Computed properties of RbKAs6 (I422)

This crystal was modelled from KN3 (I4/mcm) by replacing 50% of the K by Rb in an ordered pattern, then replacing N by As.

How was it computed?
The geometry is from PBEsol (VASP, 520 eV cutoff) under symmetry constraints.

Computing times, on virtual CPUs of a shared AMD EPYC server
Method | k-points | One run
PBEsol (VASP) | 5×5×5 | 1.8 min on 1 CPU
MGGAC (VASP) | 5×5×5 | 5.4 min on 1 CPU
HSE06 (VASP) | 3×3×3 | 3.2 min on 4 CPUs
One run is the wall time to compute the 8-atom cell from scratch, at fixed geometry with those k-points, plus any analysis of its bands, orbitals and charges, which differs between methods.

An atom moved by 0.8 Å as the cell relaxed, so its bonds may not be those that it was built with. A machine-learned potential finds that this structure, once disturbed, distorts and gains at least 359 meV per atom.

Where are the atoms?
The crystal is tetragonal (I422). Its primitive cell in extended XYZ format, in Å:
8
Lattice="-3.7184 3.7184 4.7326 3.7184 -3.7184 4.7326 3.7184 3.7184 -4.7326" pbc="T T T"
As 0 3.718 0
As 3.718 0 0
As 5.319 1.6 0
As 2.118 1.6 4.733
As 1.6 2.118 0
As -1.6 2.118 4.733
Rb 0 0 2.366
K 0 0 7.099

K has 8 As at 3.56 Å; Rb has 8 As at 3.56 Å.

What does the calculation predict?
Property | PBEsol
Formation energy (eV/atom) | 0.249
Volume per atom (Å³) | 32.72
Highest TO phonon at Γ (cm⁻¹) | 336

It has no band gap in PBEsol. The hybrid ωB97X in the program VASP has no result, as it ends with partly filled bands, in which exact exchange at long range can trap a run. The machine-learned potential MACE-MPA-0 has no result, as it relaxes the crystal to another structure.

What is known of its stability?
At 0 K, PBEsol finds it unstable, with imaginary vibration at the zone centre (down to 59i cm⁻¹). In PBEsol it is unstable against its elements.